Relaxed structures: SnGe6S3Te4

One point defect at a time was put into SnGe6S3Te4: S vacancy (next to 3 Ge); Ge vacancy (3-fold site); Ge vacancy (1-fold site). The perfect cell has 28 atoms. Its lattice was held, and the atoms relaxed.

SnGe6S3Te4 (Cm), relaxed in PBEsol:
{"group": "Cm", "cell": {"a": 7.19, "b": 27.221, "c": 4.215, "beta": 124.98}, "sites": [["Ge", "4b", 0.1219, 0.0688, 0.9468], ["Ge", "4b", 0.241, 0.343, 0.0184], ["Ge", "4b", 0.3005, 0.1949, 0.1068], ["S", "2a", 0.1067, 0, 0.3212], ["S", "4b", 0.1351, 0.1347, 0.3539], ["Sn", "2a", 0.1503, 0.5, 0.9164], ["Te", "4b", 0.1368, 0.4165, 0.3803], ["Te", "4b", 0.3627, 0.271, 0.6044]]}

A neutral S vacancy (next to 3 Ge) in SnGe6S3Te4 (Cm), 28-atom cell, relaxed in PBEsol:
27
Lattice="-7.1897 0 0.0189 2.3756 0 6.9012 -1.1878 13.6106 -3.4506" pbc="T T T"
S -1.085 10 -2.285
Te -4.723 11.294 -2.207
Te -3.69 7.348 -1.41
Te -7.153 6.189 -1.315
Sn -5.929 13.56 -0.418
Ge -2.619 11.735 -0.281
Ge -6.641 2.395 -0.022
Ge -5.488 9.283 0.084
Ge -1.706 4.055 0.207
Ge -1.798 8.273 0.331
Ge -4.645 5.566 0.526
S -0.069 0.116 0.975
S -3.665 13.587 0.997
Te -3.618 2.275 1.216
S -3.468 9.963 1.204
Te 0.062 11.31 1.252
Te -2.273 6.075 2.04
Te -6.059 7.376 2.069
Ge -1.582 1.898 3.218
Ge -5.03 11.849 3.207
Ge -0.67 9.437 3.351
Ge -4.243 4.402 3.529
Ge -4.217 8.328 3.848
Te 1.254 2.177 4.632
S -2.462 3.474 4.808
Ge -0.204 4.888 4.751
Sn -0.005 0.027 6.54

A neutral Ge vacancy (3-fold site) in SnGe6S3Te4 (Cm), 28-atom cell, relaxed in PBEsol:
27
Lattice="-7.1897 0 0.0189 2.3756 0 6.9012 -1.1878 13.6106 -3.4506" pbc="T T T"
S -0.986 9.913 -2.338
Te -4.764 11.337 -2.16
Te -7.292 6.246 -1.386
Te -3.529 7.436 -1.258
Sn -5.872 13.601 -0.293
Ge -6.214 1.827 -0.076
Ge -2.629 11.661 -0.064
Ge -1.82 4.278 0.035
Ge -5.491 9.353 0.076
Ge -5.279 5.337 0.249
S 0.165 3.677 1.216
S -0.029 0.053 1.266
Te -3.564 2.262 1.325
Te -0.026 11.369 1.329
S -3.684 10.048 1.436
Te -2.452 6.236 2.03
Te -6.145 7.345 2.031
Ge -4.905 11.652 3.178
Ge -1.329 1.843 3.268
Ge -4.165 4.396 3.468
Ge -0.674 9.29 3.505
Ge -4.11 8.257 3.665
Ge -0.68 5.317 3.91
S -2.337 0 4.563
Te 1.234 2.247 4.752
S -2.306 3.627 4.765
Sn 0.155 0.032 6.655
